Relaxed structures: Pd5Zn

In Pd5Zn, a fraction x of the Zn atoms was replaced by Cd. Every composition used one cell of 24 atoms with 4 of these sites, and the atoms and the lattice relaxed.

Pd5Zn (P4/mmm), relaxed in r2SCAN (VASP):
{"group": "P4/mmm", "cell": {"a": 2.799, "c": 11.224}, "sites": [["Pd", "1a", 0, 0, 0], ["Pd", "2g", 0, 0, 0.3491], ["Pd", "2h", 0.5, 0.5, 0.1726], ["Zn", "1d", 0.5, 0.5, 0.5]]}

Pd20Zn3Cd (I4/mmm), relaxed in PBEsol (VASP):
{"group": "I4/mmm", "cell": {"a": 5.558, "c": 22.549}, "sites": [["Cd", "2b", 0, 0, 0.5], ["Pd", "4e", 0, 0, 0.1664], ["Pd", "4e", 0, 0, 0.3351], ["Pd", "8f", 0.25, 0.25, 0.25], ["Pd", "8g", 0, 0.5, 0.1656], ["Pd", "16m", 0.2455, 0.2455, 0.0796], ["Zn", "2a", 0, 0, 0], ["Zn", "4c", 0, 0.5, 0]]}

Pd10ZnCd (P4/mmm), relaxed in r2SCAN (VASP):
{"group": "P4/mmm", "cell": {"a": 3.983, "c": 11.472}, "sites": [["Cd", "1b", 0, 0, 0.5], ["Pd", "2f", 0, 0.5, 0], ["Pd", "2g", 0, 0, 0.1667], ["Pd", "2h", 0.5, 0.5, 0.1668], ["Pd", "4i", 0, 0.5, 0.3366], ["Zn", "1d", 0.5, 0.5, 0.5]]}

Pd10ZnCd (P4/mmm), relaxed in PBEsol (VASP):
{"group": "P4/mmm", "cell": {"a": 3.933, "c": 11.433}, "sites": [["Cd", "1b", 0, 0, 0.5], ["Pd", "2f", 0, 0.5, 0], ["Pd", "2g", 0, 0, 0.1662], ["Pd", "2h", 0.5, 0.5, 0.1662], ["Pd", "4i", 0, 0.5, 0.3351], ["Zn", "1d", 0.5, 0.5, 0.5]]}

Pd20ZnCd3 (I4/mmm), relaxed in PBEsol (VASP):
{"group": "I4/mmm", "cell": {"a": 5.61, "c": 22.816}, "sites": [["Cd", "2b", 0, 0, 0.5], ["Cd", "4c", 0, 0.5, 0], ["Pd", "4e", 0, 0, 0.1687], ["Pd", "4e", 0, 0, 0.3327], ["Pd", "8f", 0.25, 0.25, 0.25], ["Pd", "8g", 0, 0.5, 0.168], ["Pd", "16m", 0.2462, 0.2462, 0.0846], ["Zn", "2a", 0, 0, 0]]}

Pd5Cd (P4/mmm), relaxed in r2SCAN (VASP):
{"group": "P4/mmm", "cell": {"a": 2.87, "c": 11.392}, "sites": [["Cd", "1d", 0.5, 0.5, 0.5], ["Pd", "1a", 0, 0, 0], ["Pd", "2g", 0, 0, 0.3274], ["Pd", "2h", 0.5, 0.5, 0.1618]]}

Pd5Cd (P4/mmm), relaxed in PBEsol (VASP):
{"group": "P4/mmm", "cell": {"a": 2.823, "c": 11.421}, "sites": [["Cd", "1d", 0.5, 0.5, 0.5], ["Pd", "1a", 0, 0, 0], ["Pd", "2g", 0, 0, 0.3265], ["Pd", "2h", 0.5, 0.5, 0.1618]]}
